Magnetic moments of Ta2Co3Ga (P63/mmc)

The starting structure is Materials Project mp-1218121.

Method
VASP relaxed the atoms and the lattice in PBE, with PBE PAW potentials (Co, Ga_d, Ta_pv), a 520 eV cutoff, Gaussian smearing of 0.1 eV and 6×6×4 k-points along the computed cell's own vectors. The spins are collinear and spin–orbit coupling is left out, so no moment has an orbital part. An atom's moment is the part within a sphere round it, so the atoms' moments needn't add up to the cell's.

Computing times, on virtual CPUs of a shared Intel Xeon server
Method | k-points | Work | Runs | Total CPU time
PBE (VASP) | 6×6×4 | 1 cell of 12 atoms, relaxed | 5 | 5.2 h
A total includes any relaxation, mostly from another method's geometry, and further runs for band edges, spin states, other properties or references, whose cells and meshes can differ.

The PBE formation energy is against the pure elements, each relaxed by the same method, and has no fitted corrections. In a test on known compounds, such values lay typically 0.05 eV per atom from measured enthalpies, and over 0.18 in one case of ten. It doesn't show whether the crystal is stable against other compounds.

Structure
The crystal is hexagonal, P63/mmc (No. 194), with a = 4.892 Å, c = 7.664 Å. These and the sites are of the conventional cell, and the computed one has 12 atoms.

Element | Site | Position | Spin moment in PBE (μB)
Co | 6h | 0.3448, 0.1724, 1/4 | 0.00
Ga | 2a | 0, 0, 0 | 0.00
Ta | 4f | 1/3, 2/3, 0.0602 | 0.00

Results
Property | Method and value
Net spin moment of the 12-atom cell | PBE gives 0.00 μB
Formation energy | PBE gives −0.283 eV/atom
Volume | PBE gives 13.24 Å³ per atom

In PBE the state given has no atom with a moment of 0.1 μB or more, and no gap or one of under 0.1 eV. Its spins started with sizes of 2.5 μB on Co. The crystal was first relaxed from a start with parallel spins, and two other patterns of signs were then tried at that geometry. Both ended with much the same moments as the first. An order that wasn't tried may lie lower. The relaxation kept the symmetry of the atoms and their starting spins. Any distortions of under 0.02 Å were then averaged out.

Experiment
The measured lattice constant a is 4.861 Å (Heletta et al., 2019; one of 2 reports), while PBE gives 4.892 Å. The measured lattice constant c is 7.869 Å (Heletta et al., 2019; one of 2 reports), while PBE gives 7.664 Å.